Relaxed structures: B2AsSb

Biaxial strain was applied to B2AsSb in the (0001) plane. Positive strain is tensile. The atoms and the rest of the lattice relaxed, so that the only stress is the imposed one.

B2AsSb (P3m1), -0.8% biaxial strain in the (0001) plane, relaxed in PBE (GPAW):
{"group": "P3m1", "cell": {"a": 3.524, "c": 5.888}, "sites": [["As", "1b", "1/3", "2/3", 0.1412], ["B", "1b", "1/3", "2/3", 0.4955], ["B", "1c", "2/3", "1/3", 0.0262], ["Sb", "1c", "2/3", "1/3", 0.6371]]}

B2AsSb (P3m1), -1.6% biaxial strain in the (0001) plane, relaxed in PBE (GPAW):
{"group": "P3m1", "cell": {"a": 3.495, "c": 5.896}, "sites": [["As", "1b", "1/3", "2/3", 0.1414], ["B", "1b", "1/3", "2/3", 0.4945], ["B", "1c", "2/3", "1/3", 0.0261], ["Sb", "1c", "2/3", "1/3", 0.6379]]}

B2AsSb (P3m1), -2.4% biaxial strain in the (0001) plane, relaxed in PBE (GPAW):
{"group": "P3m1", "cell": {"a": 3.467, "c": 5.905}, "sites": [["As", "1b", "1/3", "2/3", 0.1417], ["B", "1b", "1/3", "2/3", 0.4936], ["B", "1c", "2/3", "1/3", 0.026], ["Sb", "1c", "2/3", "1/3", 0.6387]]}

B2AsSb (P3m1), -2.4% biaxial strain in the (0001) plane, other dimensions held, relaxed in PBE (GPAW):
{"group": "P3m1", "cell": {"a": 3.467, "c": 5.88}, "sites": [["As", "1b", "1/3", "2/3", 0.1415], ["B", "1b", "1/3", "2/3", 0.4938], ["B", "1c", "2/3", "1/3", 0.0261], ["Sb", "1c", "2/3", "1/3", 0.6386]]}
